Relaxed structures: Be12Pt

A uniaxial stress strained Be12Pt along [001]. Positive strain is tensile. The atoms and the rest of the lattice relaxed, so that the only stress is the imposed one.

Be12Pt (I4/mmm), relaxed in PBE:
{"group": "I4/mmm", "cell": {"a": 7.244, "c": 4.184}, "sites": [["Be", "8f", 0.25, 0.25, 0.25], ["Be", "8i", 0, 0.3487, 0], ["Be", "8j", 0, 0.225, 0.5], ["Pt", "2a", 0, 0, 0]]}

Be12Pt (I4/mmm), +0.75% uniaxial strain along [001], relaxed in PBE:
{"group": "I4/mmm", "cell": {"a": 7.239, "c": 4.216}, "sites": [["Be", "8f", 0.25, 0.25, 0.25], ["Be", "8i", 0, 0.3484, 0], ["Be", "8j", 0, 0.2253, 0.5], ["Pt", "2a", 0, 0, 0]]}

Be12Pt (I4/mmm), +1.5% uniaxial strain along [001], relaxed in PBE:
{"group": "I4/mmm", "cell": {"a": 7.234, "c": 4.247}, "sites": [["Be", "8f", 0.25, 0.25, 0.25], ["Be", "8i", 0, 0.3482, 0], ["Be", "8j", 0, 0.2255, 0.5], ["Pt", "2a", 0, 0, 0]]}

Be12Pt (I4/mmm), +2.25% uniaxial strain along [001], relaxed in PBE:
{"group": "I4/mmm", "cell": {"a": 7.228, "c": 4.279}, "sites": [["Be", "8f", 0.25, 0.25, 0.25], ["Be", "8i", 0, 0.348, 0], ["Be", "8j", 0, 0.2257, 0.5], ["Pt", "2a", 0, 0, 0]]}

Be12Pt (I4/mmm), +2.25% uniaxial strain along [001], other dimensions held, relaxed in PBE:
{"group": "I4/mmm", "cell": {"a": 7.244, "c": 4.279}, "sites": [["Be", "8f", 0.25, 0.25, 0.25], ["Be", "8i", 0, 0.3479, 0], ["Be", "8j", 0, 0.2257, 0.5], ["Pt", "2a", 0, 0, 0]]}
